HfZr2SiO8 (Pm)

This crystal was built from HfSn2SiO8 (Pm; itself made from SnO2 by substitution) by replacing Sn by Zr.

Method
Structure relaxed by PBEsol in our DFT code. Also run on that structure: the hybrid PBE0@PBE (GPAW). Relaxed separately: the machine-learned potential MACE-MPA-0.

Computing times, on virtual CPUs of a shared Intel Xeon (Granite Rapids) server
Method | k-points | One run
PBEsol (our DFT code) | 6×9×3 | 1.9 min on 1 CPU
r2SCAN (our DFT code) | 6×9×3 | 61 s on 1 CPU
PBE0@PBE (GPAW) | 3×5×2 | not given
MACE-MPA-0 | n/a | under 1 s on 1 CPU
One run is the wall time to compute the 12-atom cell from scratch, at fixed geometry with those k-points, plus any analysis of its bands, orbitals and charges, which differs between methods.

A machine-learned potential finds that this structure, once disturbed, distorts and gains at least 92 meV per atom.

Properties
Property | Method and value
Band gap (eV) | PBEsol gives 2.76, PBE0@PBE gives 5.52
Formation energy (eV/atom) | PBEsol gives −3.185, MACE-MPA-0 gives −3.254
Volume per atom (Å³) | PBEsol gives 11.44, MACE-MPA-0 gives 11.79
Harmonic-mean electron mass (m_e) | PBEsol gives 0.696
Harmonic-mean hole mass (m_e) | PBEsol gives 2.06

In PBEsol the gap is direct; the valence edge is mainly O p.

Stability
At 0 K, MACE-MPA-0 finds it unstable, with imaginary vibration at the zone centre (down to 256i cm⁻¹).

Structure
data_HfZr2SiO8
_symmetry_space_group_name_H-M 'Pm'
_symmetry_Int_Tables_number 6
_cell_length_a 4.663
_cell_length_b 3.13
_cell_length_c 9.408
_cell_angle_alpha 90
_cell_angle_beta 91.44
_cell_angle_gamma 90
loop_
_atom_site_label
_atom_site_fract_x
_atom_site_fract_y
_atom_site_fract_z
O1 0.2376 0.5 0.6194
O2 0.764 0.5 0.8816
O3 0.3187 0 0.8359
O4 0.6807 0 0.666
O5 0.1869 0.5 0.0827
O6 0.8125 0.5 0.4162
O7 0.3001 0 0.3498
O8 0.7016 0 0.1482
Si1 0.4996 0.5 0.7509
Zr1 0.4995 0.5 0.249
Zr2 0.0058 0 0.5198
Hf1 0.9929 0 0.9805